Crystal record: TiVO3 (Pm-3m)

This crystal was modelled from TiBiO3 (R-3m; itself made from BiFeO3 by substitution) by replacing Bi by V.

How was it computed?
The geometry is from r2SCAN (VASP, 520 eV cutoff) under symmetry constraints. Values from PBEsol (VASP) and the machine-learned potential PET-OMat-S follow a separate relaxation.

Computing times, on virtual CPUs of a shared Intel Xeon server
Method | k-points | One run
r2SCAN (VASP) | 10×10×10 | 4.3 min on 1 CPU
PBEsol (VASP) | 10×10×10 | 88 s on 1 CPU
SCAN (VASP) | 10×10×10 | 3 min on 1 CPU
PET-OMat-S | n/a | under 1 s on 1 CPU
One run is the wall time to compute the 5-atom cell from scratch, at fixed geometry with those k-points, plus any analysis of its bands, orbitals and charges, which differs between methods.

A machine-learned potential finds that this structure, once disturbed, distorts and gains at least 438 meV per atom. r2SCAN often misses the gap of magnetic compounds like this one. Bulk TiVO3 was computed with parallel spins. At its relaxed geometry under PBEsol, the lower of two antiparallel starts ends about 25 meV per magnetic atom lower, so the moment, gap and stability given are not the ground state's.

What does the calculation predict?
Formation energy (eV/atom): r2SCAN gives −2.320, PBEsol gives −1.996
Spin moment per atom (μB): r2SCAN gives 0.60, PBEsol gives 0.60
Volume per atom (Å³): r2SCAN gives 11.08, PBEsol gives 10.91, PET-OMat-S gives 11.47
Bulk modulus (GPa): PET-OMat-S gives 186

It has no band gap in r2SCAN, and the states at the Fermi level are mainly V d.

What has been measured?
A sample of this composition has been made, with a cell that fits R-3c (quoted by Rice et al., 1977).

What is known of its stability?
At 0 K, r2SCAN finds it unstable in this magnetic order.

Where are the atoms?
The crystal is cubic (Pm-3m). Its primitive cell in JSON:
{"lattice_angstrom": [[2.6954, 1.5562, 2.2008], [-2.6954, 1.5562, 2.2008], [0.0, -3.1124, 2.2008]], "species": ["O", "O", "O", "Ti", "V"], "fractional": [[0.0, 0.5, 0.5], [0.5, 0.0, 0.5], [0.5, 0.5, 0.0], [0.5, 0.5, 0.5], [0.0, 0.0, 0.0]]}